Relaxed structures: Ti2TaRuAl4

One point defect at a time was put into Ti2TaRuAl4: Al vacancy (site 1 of 4); Al vacancy (site 2 of 4); Ti-on-Ta antisite. The perfect cell has 32 atoms. Its lattice was held, and the atoms relaxed.

A neutral Al vacancy (site 1 of 4) in Ti2TaRuAl4 (Pmm2), 32-atom cell, relaxed in r2SCAN:
{"group": "Fmm2", "cell": {"a": 7.937, "b": 15.499, "c": 16.218}, "sites": [["Al", "4a", 0, 0, 0.1232], ["Al", "4a", 0, 0, 0.3711], ["Al", "4a", 0, 0, 0.6267], ["Al", "8b", 0.25, 0.25, 0.2553], ["Al", "8c", 0, 0.2481, 0.6255], ["Al", "8c", 0, 0.2486, 0.374], ["Al", "8d", 0.247, 0, 0.7633], ["Al", "16e", 0.25, 0.1232, 0.1245], ["Ru", "16e", 0.2477, 0.1283, 0.3746], ["Ta", "8b", 0.25, 0.25, 0.4939], ["Ta", "8d", 0.2394, 0, 0.9826], ["Ti", "8c", 0, 0.1213, 0.502], ["Ti", "8c", 0, 0.1236, 0.7563], ["Ti", "8c", 0, 0.1246, 0.2494], ["Ti", "8c", 0, 0.1276, 0.0023]]}

A neutral Al vacancy (site 1 of 4) in Ti2TaRuAl4 (Pmm2), 32-atom cell, relaxed in PBEsol:
{"group": "Fmm2", "cell": {"a": 7.916, "b": 15.398, "c": 16.162}, "sites": [["Al", "4a", 0, 0, 0.1231], ["Al", "4a", 0, 0, 0.3715], ["Al", "4a", 0, 0, 0.6263], ["Al", "8b", 0.25, 0.25, 0.2555], ["Al", "8c", 0, 0.2481, 0.6253], ["Al", "8c", 0, 0.2485, 0.3741], ["Al", "8d", 0.2454, 0, 0.7641], ["Al", "16e", 0.2499, 0.1232, 0.1243], ["Ru", "16e", 0.2484, 0.1282, 0.3748], ["Ta", "8b", 0.25, 0.25, 0.4938], ["Ta", "8d", 0.2385, 0, 0.9825], ["Ti", "8c", 0, 0.1214, 0.5014], ["Ti", "8c", 0, 0.1239, 0.7565], ["Ti", "8c", 0, 0.1244, 0.2498], ["Ti", "8c", 0, 0.1277, 0.0017]]}

A neutral Al vacancy (site 2 of 4) in Ti2TaRuAl4 (Pmm2), 32-atom cell, relaxed in r2SCAN:
{"group": "Fmm2", "cell": {"a": 7.937, "b": 15.499, "c": 16.218}, "sites": [["Al", "4a", 0, 0, 0.3722], ["Al", "4a", 0, 0, 0.6258], ["Al", "4a", 0, 0, 0.8729], ["Al", "8b", 0.25, 0.25, 0.2564], ["Al", "8c", 0, 0.2489, 0.1256], ["Al", "8c", 0, 0.2499, 0.874], ["Al", "8d", 0.2495, 0, 0.2565], ["Al", "16e", 0.2476, 0.1228, 0.1255], ["Ru", "16e", 0.2484, 0.1257, 0.3731], ["Ta", "8b", 0.25, 0.25, 0.4922], ["Ta", "8d", 0.2494, 0, 0.4896], ["Ti", "8c", 0, 0.1235, 0.0024], ["Ti", "8c", 0, 0.1248, 0.5038], ["Ti", "8c", 0, 0.125, 0.2531], ["Ti", "8c", 0, 0.1257, 0.7514]]}

A neutral Al vacancy (site 2 of 4) in Ti2TaRuAl4 (Pmm2), 32-atom cell, relaxed in PBEsol:
{"group": "Fmm2", "cell": {"a": 7.916, "b": 15.398, "c": 16.162}, "sites": [["Al", "4a", 0, 0, 0.3725], ["Al", "4a", 0, 0, 0.6255], ["Al", "4a", 0, 0, 0.8726], ["Al", "8b", 0.25, 0.25, 0.2563], ["Al", "8c", 0, 0.2492, 0.1255], ["Al", "8c", 0, 0.2497, 0.8743], ["Al", "8d", 0.2488, 0, 0.2563], ["Al", "16e", 0.246, 0.1219, 0.1253], ["Ru", "16e", 0.2484, 0.1257, 0.3735], ["Ta", "8b", 0.25, 0.25, 0.4924], ["Ta", "8d", 0.2498, 0, 0.4893], ["Ti", "8c", 0, 0.1237, 0.0017], ["Ti", "8c", 0, 0.1246, 0.5035], ["Ti", "8c", 0, 0.1253, 0.2537], ["Ti", "8c", 0, 0.1256, 0.7515]]}

A neutral Ti-on-Ta antisite in Ti2TaRuAl4 (Pmm2), 32-atom cell, relaxed in r2SCAN:
{"group": "Fmm2", "cell": {"a": 7.937, "b": 15.499, "c": 16.218}, "sites": [["Al", "4a", 0, 0, 0.0077], ["Al", "4a", 0, 0, 0.5071], ["Al", "8b", 0.25, 0.25, 0.1233], ["Al", "8b", 0.25, 0.25, 0.3748], ["Al", "8c", 0, 0.1248, 0.8745], ["Al", "8c", 0, 0.1253, 0.3748], ["Al", "8c", 0, 0.2489, 0.0075], ["Al", "8d", 0.2495, 0, 0.1234], ["Al", "8d", 0.2495, 0, 0.8755], ["Ru", "8c", 0, 0.1242, 0.126], ["Ru", "8c", 0, 0.1249, 0.6243], ["Ta", "4a", 0, 0, 0.7415], ["Ta", "8c", 0, 0.2485, 0.7418], ["Ti", "4a", 0, 0, 0.2379], ["Ti", "16e", 0.2476, 0.1246, 0.2526], ["Ti", "16e", 0.2485, 0.1251, 0.501]]}

A neutral Ti-on-Ta antisite in Ti2TaRuAl4 (Pmm2), 32-atom cell, relaxed in PBEsol:
{"group": "Fmm2", "cell": {"a": 7.916, "b": 15.398, "c": 16.162}, "sites": [["Al", "4a", 0, 0, 0.0075], ["Al", "4a", 0, 0, 0.5071], ["Al", "8b", 0.25, 0.25, 0.1235], ["Al", "8b", 0.25, 0.25, 0.3747], ["Al", "8c", 0, 0.1247, 0.8745], ["Al", "8c", 0, 0.1253, 0.3746], ["Al", "8c", 0, 0.2489, 0.0075], ["Al", "8d", 0.2491, 0, 0.1238], ["Al", "8d", 0.2497, 0, 0.8751], ["Ru", "8c", 0, 0.1242, 0.1261], ["Ru", "8c", 0, 0.1249, 0.6246], ["Ta", "4a", 0, 0, 0.7416], ["Ta", "8c", 0, 0.2484, 0.7418], ["Ti", "4a", 0, 0, 0.2383], ["Ti", "16e", 0.2474, 0.1247, 0.252], ["Ti", "16e", 0.2485, 0.1251, 0.5014]]}
